Computed properties of ZrMoRu2N2 (P4mm)

The starting structure is that of TaMoN (P4/nmm), with Ta replaced by Ru and half of the Mo replaced by Zr in one ordered arrangement.

Method
LDA: plane-wave DFT (VASP), gave the structure
MACE-MPA-0: machine-learned potential, relaxed for itself

Computing times, on virtual CPUs of a shared server
Method | k-points | One run
LDA (VASP) | 12×12×4 | 4.9 min on 1 CPU
SCAN (VASP) | 12×12×4 | 2.4 min on 8 CPUs
MACE-MPA-0 | n/a | under 1 s on 1 CPU
One run is the wall time to compute the 6-atom cell from scratch, at fixed geometry with those k-points, plus any analysis of its bands, orbitals and charges, which differs between methods.

A machine-learned potential finds that this structure, once disturbed, distorts and gains at least 41 meV per atom. The density of states is a broadened average over interpolated bands, and can be 20% or more from the value at the Fermi level itself.

Structure
data_ZrMoRu2N2
_symmetry_space_group_name_H-M 'P4mm'
_symmetry_Int_Tables_number 99
_cell_length_a 2.964
_cell_length_b 2.964
_cell_length_c 8.395
_cell_angle_alpha 90
_cell_angle_beta 90
_cell_angle_gamma 90
loop_
_atom_site_label
_atom_site_fract_x
_atom_site_fract_y
_atom_site_fract_z
N1 0 0 0.3708
N2 0.5 0.5 0.619
Zr1 0.5 0.5 0.8734
Mo1 0 0 0.1401
Ru1 0 0 0.6374
Ru2 0.5 0.5 0.3592

Stability
At 0 K, MACE-MPA-0 finds it unstable, with imaginary vibration at the zone centre (down to 82i cm⁻¹).

Properties
Property | LDA | MACE-MPA-0
Formation energy (eV/atom) | −0.031 | 0.183
Volume per atom (Å³) | 12.29 | 13.02
Density of states at E_F (states/eV per atom) | 0.77 | n/a

It has no band gap in LDA, and the states at the Fermi level are mainly Ru d.